Magnetic moments of La3MnBi5 (P63/mcm)

The starting structure is Materials Project mp-567915.

Method
VASP relaxed the atoms and the lattice in PBE, with PBE PAW potentials (Mn_pv, La, Bi), a 520 eV cutoff, Gaussian smearing of 0.1 eV and 3×3×4 k-points along the computed cell's own vectors. The spins are collinear and spin–orbit coupling is left out, so no moment has an orbital part. An atom's moment is the part within a sphere round it, so the atoms' moments needn't add up to the cell's. In a test, such moments on V to Ni lay typically 0.2 to 0.4 μB from measured ordered moments. In a test, a search of spin orders like the one below ended with antiparallel spins for three in four known antiferromagnets, and with parallel ones for seven in eight ferromagnets.

Computing times, on virtual CPUs of a shared Intel Xeon server
Method | k-points | Work | Runs | Total CPU time
PBE (VASP) | 3×3×4 | 1 cell of 18 atoms, relaxed | 3 | 1.8 h
A total includes any relaxation, mostly from another method's geometry, and further runs for band edges, spin states, other properties or references, whose cells and meshes can differ.

The PBE formation energy is against the pure elements, each relaxed by the same method, and has no fitted corrections. In a test on known compounds, such values lay typically 0.05 eV per atom from measured enthalpies, and over 0.18 in one case of ten. It doesn't show whether the crystal is stable against other compounds.

Structure
The crystal is hexagonal, P63/mcm (No. 193), with a = 9.758 Å, c = 6.612 Å. These and the sites are of the conventional cell, and the computed one has 18 atoms.

Element | Site | Position | Spin moment in PBE (μB)
Mn | 2b | 0, 0, 0 | 3.65
La | 6g | 0, 0.6191, 1/4 | 0.01
Bi | 4d | 1/3, 2/3, 0 | −0.05
Bi | 6g | 0, 0.2493, 1/4 | −0.09

Results
Property | Method and value
Net spin moment of the 18-atom cell | PBE gives 6.91 μB
Formation energy | PBE gives −0.640 eV/atom
Volume | PBE gives 30.29 Å³ per atom

In PBE the state given has parallel spins, and no gap or one of under 0.1 eV. Its spins started with sizes of 4 μB on Mn. The crystal was first relaxed from a start with parallel spins, and one other pattern of signs was then tried at that geometry. The first state is the one given. The other had antiparallel spins that cancel, and lay 72 meV per atom of Mn above it. An order that wasn't tried may lie lower. The relaxation kept the symmetry of the atoms and their starting spins. Any distortions of under 0.02 Å were then averaged out.

Experiment
The measured lattice constant a is 9.7139 Å at 193 K (Zelinska et al., 2008; one of 2 reports), while PBE gives 9.758 Å. The measured lattice constant c is 6.4883 Å at 193 K (Zelinska et al., 2008; one of 2 reports), while PBE gives 6.612 Å.